Trigonal Ba2NiF6 from first principles

The starting structure is a calculated one from the Alexandria database (agm005790082).

How was it computed?
The geometry is from HSE06 (our DFT code, 420 eV cutoff) under symmetry constraints. Single-point runs followed with local-orbital LDA+U (SIESTA; U = 5 eV on Ni 3d). Values from r2SCAN (our DFT code) follow a separate relaxation.

Computing times, on virtual CPUs of a shared AMD EPYC server
Method | k-points | One run
HSE06 (our DFT code) | 5×5×6 | 69 s on 4 CPUs
r2SCAN (our DFT code) | 5×5×6 | 45 s on 1 CPU
LDA+U (SIESTA) | 5×5×6 | not given
r2SCAN+rVV10 (our DFT code) | 5×5×6 | 25 s on 1 CPU
HSE12s (VASP) | 3×3×3 | not given
PBEsol+DMFT (w2dynamics) | 8×6×6 | not given
One run is the wall time to compute the 9-atom cell from scratch, at fixed geometry with those k-points, plus any analysis of its bands, orbitals and charges, which differs between methods. DMFT's k-points and times are for primitive cells, which can have fewer atoms, and one run covers its bands and all the iterations of its loop.

Bulk Ba2NiF6 was computed with parallel spins. At its relaxed geometry under PBEsol, the lower of two antiparallel starts ends within 15 meV per magnetic atom, so the true order is left open.

Where are the atoms?
The crystal is trigonal (P-3m1). Its primitive cell in extended XYZ format, in Å:
9
Lattice="5.7778 0 0 -2.8889 5.0037 0 0 0 4.5202" pbc="T T T"
F -1.403 4.146 3.474
F 4.292 0.858 1.047
F 0 1.715 3.474
F 2.889 3.288 1.047
F 1.403 4.146 3.474
F 1.485 0.858 1.047
Ni 0 0 0
Ba 0 3.336 1.209
Ba 2.889 1.668 3.311

What is known of its stability?
At 0 K, PBEsol in our DFT code finds no imaginary vibration at the zone centre, though the machine-learned potential PET-OMat-S finds it unstable, with imaginary vibration at the zone centre (down to 38i cm⁻¹).

What does the calculation predict?
Property | Method and value
Band gap (eV) | HSE06 gives 6.46, r2SCAN gives 3.52, LDA+U gives 4.45
Formation energy (eV/atom) | HSE06 gives −3.506, r2SCAN gives −3.563
Spin moment per atom (μB) | HSE06 gives 0.22, r2SCAN gives 0.22, LDA+U gives 0.22
Volume per atom (Å³) | HSE06 gives 14.52, r2SCAN gives 14.30

The hybrid HSE12s in the program VASP disagrees on the band gap, giving 8.52 eV. SOGGA typically makes a semiconductor's gap 1.2 eV too narrow. SOGGA in the program VASP disagrees on the band gap, giving 1.59 eV. Dynamical mean-field theory (PBEsol+DMFT in w2dynamics; U = 8.9 eV and J = 0.93 eV on Ni d; a static U of 12 eV on F p) describes the paramagnet at 600 K. Such results depend on U and J, and a gap is typically 0.6 eV off. The paramagnet is an insulator, whose states are 90% Ni d just below the gap and 96% just above. It has a gap of about 7.8 eV and unscreened d moments of up to 1.9 μB.